Relaxed structures: Sr2ScNbO6

Shear strain was applied to Sr2ScNbO6 between [001] and [010]. The strain is the decrease of the right angle between them, in hundredths of a radian. Indices refer to the conventional cell of the ordered crystal (C2/m). Only the atoms relaxed in the strained cells.

Sr2ScNbO6 (C2/m), +1.2% shear strain between [001] and [010], relaxed in r2SCAN:
{"group": "P-1", "cell": {"a": 5.673, "b": 5.682, "c": 5.699, "alpha": 60.3, "beta": 60.25, "gamma": 89.93}, "sites": [["Nb", "1e", 0.5, 0.5, 0], ["O", "2i", 0.2148, 0.2991, 0.9989], ["O", "2i", 0.2304, 0.2843, 0.4873], ["O", "2i", 0.3218, 0.8079, 0.9516], ["Sc", "1a", 0, 0, 0], ["Sr", "2i", 0.2449, 0.7444, 0.5037]]}

Sr2ScNbO6 (C2/m), +1.2% shear strain between [001] and [010], relaxed in PBEsol:
{"group": "P-1", "cell": {"a": 5.643, "b": 5.654, "c": 5.67, "alpha": 60.31, "beta": 60.24, "gamma": 89.9}, "sites": [["Nb", "1e", 0.5, 0.5, 0], ["O", "2i", 0.2121, 0.3013, 0.9987], ["O", "2i", 0.2271, 0.287, 0.4881], ["O", "2i", 0.326, 0.8126, 0.9468], ["Sc", "1a", 0, 0, 0], ["Sr", "2i", 0.2436, 0.7431, 0.5046]]}

Sr2ScNbO6 (C2/m), +2.4% shear strain between [001] and [010], relaxed in r2SCAN:
{"group": "P-1", "cell": {"a": 5.656, "b": 5.665, "c": 5.699, "alpha": 119.4, "beta": 119.45, "gamma": 90.28}, "sites": [["Nb", "1e", 0.5, 0.5, 0], ["O", "2i", 0.2099, 0.3029, 0.0001], ["O", "2i", 0.2393, 0.2761, 0.5129], ["O", "2i", 0.3184, 0.8045, 0.0322], ["Sc", "1a", 0, 0, 0], ["Sr", "2i", 0.2463, 0.7457, 0.4978]]}

Sr2ScNbO6 (C2/m), +2.4% shear strain between [001] and [010], relaxed in PBEsol:
{"group": "P-1", "cell": {"a": 5.626, "b": 5.636, "c": 5.67, "alpha": 119.39, "beta": 119.46, "gamma": 90.25}, "sites": [["Nb", "1e", 0.5, 0.5, 0], ["O", "2i", 0.2072, 0.3051, 0.0004], ["O", "2i", 0.2356, 0.2792, 0.5121], ["O", "2i", 0.323, 0.8096, 0.0376], ["Sc", "1a", 0, 0, 0], ["Sr", "2i", 0.245, 0.7444, 0.4971]]}

Sr2ScNbO6 (C2/m), +3.6% shear strain between [001] and [010], relaxed in r2SCAN:
{"group": "P-1", "cell": {"a": 5.639, "b": 5.647, "c": 5.7, "alpha": 119.1, "beta": 119.15, "gamma": 90.63}, "sites": [["Nb", "1e", 0.5, 0.5, 0], ["O", "2i", 0.2058, 0.305, 0.9985], ["O", "2i", 0.2497, 0.2671, 0.5132], ["O", "2i", 0.3131, 0.7991, 0.0152], ["Sc", "1a", 0, 0, 0], ["Sr", "2i", 0.2484, 0.7475, 0.4986]]}

Sr2ScNbO6 (C2/m), +3.6% shear strain between [001] and [010], relaxed in PBEsol:
{"group": "P-1", "cell": {"a": 5.609, "b": 5.619, "c": 5.671, "alpha": 119.09, "beta": 119.16, "gamma": 90.6}, "sites": [["Nb", "1e", 0.5, 0.5, 0], ["O", "2i", 0.2029, 0.3076, 0.999], ["O", "2i", 0.2465, 0.2694, 0.5124], ["O", "2i", 0.3176, 0.8041, 0.0194], ["Sc", "1a", 0, 0, 0], ["Sr", "2i", 0.2475, 0.7466, 0.4984]]}
